Relaxed structures: ZrCu4Al8

One point defect at a time was put into ZrCu4Al8: Al vacancy (14-fold site); Al vacancy (12-fold site); C interstitial. The perfect cell has 26 atoms. Its lattice was held, and the atoms relaxed.

A neutral Al vacancy (14-fold site) in ZrCu4Al8 (Immm), 26-atom cell, relaxed in r2SCAN:
25
Lattice="-4.3166 4.3166 2.5225 4.3166 4.3166 2.5225 -4.3166 4.3166 -7.5676" pbc="T T T"
Al -2.42 4.33 -5.17
Al -4.335 6.217 -5.048
Cu -2.167 2.175 -3.78
Cu -2.152 6.454 -3.784
Cu -2.148 10.737 -3.797
Al -4.331 7.291 -2.552
Zr -4.305 4.317 -2.523
Al -1.361 4.317 -2.523
Al 0.013 6.768 -2.526
Al -1.844 8.622 -2.531
Al -4.306 9.963 -2.55
Cu -2.152 2.179 -1.261
Cu -2.167 6.458 -1.265
Cu -2.17 10.755 -1.27
Al 0.011 2.986 0.027
Al -0.015 5.659 0.029
Al -4.304 6.181 0.003
Al -2.969 8.633 0
Al -2.42 4.303 0.125
Cu 2.169 2.213 1.275
Cu -2.17 6.511 1.27
Al 1.287 4.317 2.523
Zr 4.294 4.317 2.523
Al -0.018 6.733 2.526
Al -1.844 8.644 2.531

A neutral Al vacancy (14-fold site) in ZrCu4Al8 (Immm), 26-atom cell, relaxed in PBEsol:
25
Lattice="-4.3121 4.3121 2.5192 4.3121 4.3121 2.5192 -4.3121 4.3121 -7.5575" pbc="T T T"
Al -2.413 4.327 -5.188
Al -4.331 6.21 -5.041
Cu -2.166 2.179 -3.777
Cu -2.151 6.441 -3.779
Cu -2.146 10.718 -3.792
Al -4.326 7.275 -2.551
Zr -4.305 4.312 -2.519
Al -1.371 4.312 -2.519
Al 0.013 6.765 -2.522
Al -1.836 8.609 -2.527
Al -4.304 9.959 -2.549
Cu -2.151 2.183 -1.259
Cu -2.166 6.446 -1.261
Cu -2.171 10.739 -1.271
Al 0.009 2.977 0.03
Al -0.014 5.661 0.031
Al -4.299 6.171 0.003
Al -2.96 8.624 0
Al -2.413 4.298 0.149
Cu 2.166 2.219 1.273
Cu -2.171 6.509 1.271
Al 1.29 4.312 2.519
Zr 4.291 4.312 2.519
Al -0.019 6.727 2.521
Al -1.836 8.64 2.527

A neutral Al vacancy (12-fold site) in ZrCu4Al8 (Immm), 26-atom cell, relaxed in r2SCAN:
25
Lattice="-4.3166 4.3166 2.5225 4.3166 4.3166 2.5225 -4.3166 4.3166 -7.5676" pbc="T T T"
Zr -4.27 4.321 -7.49
Al -4.326 6.231 -5.05
Al -2.457 4.317 -5.045
Cu -2.166 6.486 -3.784
Zr -4.27 4.313 -2.6
Al -4.323 9.988 -2.611
Al -1.296 4.269 -2.549
Al -0.01 6.719 -2.517
Al -1.884 8.633 -2.523
Al -4.323 7.278 -2.434
Cu -2.182 2.199 -1.251
Cu 2.14 6.473 -1.252
Cu -2.166 10.78 -1.261
Cu -2.178 6.466 -1.244
Al 0.073 2.98 -0.077
Al -2.349 4.317 0
Al -4.481 5.81 0.011
Al 0.073 5.654 0.077
Al -2.931 8.584 0.155
Cu 2.14 2.16 1.252
Cu -2.182 6.435 1.251
Al 1.385 4.366 2.367
Al -1.296 4.364 2.549
Al -0.164 7.14 2.512
Cu 2.139 6.483 3.766

A neutral Al vacancy (12-fold site) in ZrCu4Al8 (Immm), 26-atom cell, relaxed in PBEsol:
25
Lattice="-4.3121 4.3121 2.5192 4.3121 4.3121 2.5192 -4.3121 4.3121 -7.5575" pbc="T T T"
Zr -4.264 4.313 -7.473
Al -2.459 4.312 -5.038
Al -4.323 6.223 -5.043
Al -5.605 8.671 -5.01
Cu -2.162 6.477 -3.778
Zr -4.264 4.312 -2.604
Al -4.316 9.987 -2.617
Al -1.293 4.266 -2.548
Al -0.01 6.713 -2.515
Al -1.881 8.624 -2.519
Al -4.316 7.262 -2.422
Cu -2.162 10.771 -1.26
Cu -2.184 2.207 -1.249
Cu -2.178 6.459 -1.24
Cu 2.136 6.474 -1.25
Al 0.079 2.968 -0.084
Al -2.339 4.312 0
Al -4.502 5.757 0.013
Al 0.079 5.657 0.084
Al -2.909 8.575 0.174
Cu 2.136 2.151 1.25
Cu -2.184 6.417 1.249
Al 1.403 4.361 2.345
Al -0.19 7.179 2.506
Cu 2.134 6.477 3.759

A neutral C interstitial in ZrCu4Al8 (Immm), 26-atom cell, relaxed in r2SCAN:
{"group": "C2/m", "cell": {"a": 9.999, "b": 8.633, "c": 9.999, "beta": 119.4}, "sites": [["Al", "4g", 0, 0.2167, 0], ["Al", "4h", 0, 0.2754, 0.5], ["Al", "4i", 0.0765, 0.5, 0.9215], ["Al", "4i", 0.0794, 0, 0.4221], ["Al", "4i", 0.1086, 0, 0.8946], ["Al", "4i", 0.1121, 0.5, 0.387], ["Al", "8j", 0.2478, 0.1556, 0.7503], ["C", "2d", 0, 0.5, 0.5], ["Cu", "4e", 0.25, 0.25, 0], ["Cu", "4f", 0.25, 0.25, 0.5], ["Cu", "8j", 0.0043, 0.2447, 0.2478], ["Zr", "4i", 0.2337, 0.5, 0.7342]]}

A neutral C interstitial in ZrCu4Al8 (Immm), 26-atom cell, relaxed in PBEsol:
{"group": "C2/m", "cell": {"a": 9.988, "b": 8.624, "c": 9.988, "beta": 119.41}, "sites": [["Al", "4g", 0, 0.2164, 0], ["Al", "4h", 0, 0.2744, 0.5], ["Al", "4i", 0.0774, 0.5, 0.9215], ["Al", "4i", 0.0797, 0, 0.4212], ["Al", "4i", 0.1083, 0, 0.8951], ["Al", "4i", 0.1124, 0.5, 0.3863], ["Al", "8j", 0.2478, 0.1566, 0.7507], ["C", "2d", 0, 0.5, 0.5], ["Cu", "4e", 0.25, 0.25, 0], ["Cu", "4f", 0.25, 0.25, 0.5], ["Cu", "8j", 0.0043, 0.2449, 0.2476], ["Zr", "4i", 0.2305, 0.5, 0.7308]]}
